Relaxed structures: ZnHgSTe

One point defect at a time was put into ZnHgSTe: Te vacancy; Hg vacancy. The perfect cell has 36 atoms. Its lattice was held, and the atoms relaxed.

ZnHgSTe (P3m1), relaxed in r2SCAN (VASP):
{"group": "P3m1", "cell": {"a": 4.258, "c": 6.946}, "sites": [["Hg", "1a", 0, 0, 0.5143], ["S", "1b", "1/3", "2/3", 0.6432], ["Te", "1a", 0, 0, 0.1115], ["Zn", "1b", "1/3", "2/3", 0.977]]}

A neutral Te vacancy in ZnHgSTe (P3m1), 36-atom cell, relaxed in r2SCAN (VASP):
{"group": "R3m", "cell": {"a": 12.773, "c": 20.838}, "sites": [["Hg", "3a", 0, 0, 0.2938], ["Hg", "3a", 0, 0, 0.4897], ["Hg", "3a", 0, 0, 0.8266], ["Hg", "18c", 0.0042, 0.3242, 0.1525], ["S", "9b", 0.1033, 0.2067, 0.1186], ["S", "9b", 0.1089, 0.5544, 0.1168], ["S", "9b", 0.1107, 0.2215, 0.7811], ["Te", "3a", 0, 0, 0.6242], ["Te", "3a", 0, 0, 0.96], ["Te", "18c", 0.0019, 0.3308, 0.9566], ["Zn", "9b", 0.0774, 0.5387, 0.0096], ["Zn", "9b", 0.1102, 0.5551, 0.3367], ["Zn", "9b", 0.1104, 0.2207, 0.0095]]}

A neutral Te vacancy in ZnHgSTe (P3m1), 36-atom cell, relaxed in PBE (VASP):
{"group": "R3m", "cell": {"a": 12.925, "c": 21.047}, "sites": [["Hg", "3a", 0, 0, 0.2923], ["Hg", "3a", 0, 0, 0.4895], ["Hg", "3a", 0, 0, 0.827], ["Hg", "18c", 0.0045, 0.3251, 0.1524], ["S", "9b", 0.1046, 0.2092, 0.1183], ["S", "9b", 0.1089, 0.5545, 0.1167], ["S", "9b", 0.1108, 0.2217, 0.7818], ["Te", "3a", 0, 0, 0.6244], ["Te", "3a", 0, 0, 0.9607], ["Te", "18c", 0.0011, 0.3303, 0.9565], ["Zn", "9b", 0.0758, 0.5379, 0.0096], ["Zn", "9b", 0.1106, 0.5553, 0.3373], ["Zn", "9b", 0.111, 0.2219, 0.0091]]}

A neutral Hg vacancy in ZnHgSTe (P3m1), 36-atom cell, relaxed in r2SCAN (VASP):
{"group": "R3m", "cell": {"a": 12.773, "c": 20.838}, "sites": [["Hg", "3a", 0, 0, 0.4933], ["Hg", "3a", 0, 0, 0.83], ["Hg", "18c", 0.0048, 0.3447, 0.8253], ["S", "9b", 0.1067, 0.2135, 0.1199], ["S", "9b", 0.1107, 0.5554, 0.1199], ["S", "9b", 0.1108, 0.5554, 0.4542], ["Te", "3a", 0, 0, 0.284], ["Te", "3a", 0, 0, 0.6297], ["Te", "3a", 0, 0, 0.9642], ["Te", "18c", 0.0006, 0.3348, 0.962], ["Zn", "9b", 0.1047, 0.2094, 0.3428], ["Zn", "9b", 0.107, 0.5535, 0.6778], ["Zn", "9b", 0.1107, 0.5553, 0.3438]]}

A neutral Hg vacancy in ZnHgSTe (P3m1), 36-atom cell, relaxed in PBE (VASP):
{"group": "R3m", "cell": {"a": 12.925, "c": 21.047}, "sites": [["Hg", "3a", 0, 0, 0.4928], ["Hg", "3a", 0, 0, 0.8302], ["Hg", "18c", 0.0042, 0.3438, 0.825], ["S", "9b", 0.1078, 0.2156, 0.1201], ["S", "9b", 0.1108, 0.5554, 0.4543], ["S", "9b", 0.111, 0.5555, 0.12], ["Te", "3a", 0, 0, 0.2843], ["Te", "3a", 0, 0, 0.6294], ["Te", "3a", 0, 0, 0.9647], ["Te", "18c", 0.0005, 0.3349, 0.962], ["Zn", "9b", 0.1047, 0.2093, 0.3427], ["Zn", "9b", 0.1063, 0.5531, 0.6781], ["Zn", "9b", 0.1111, 0.5555, 0.3438]]}
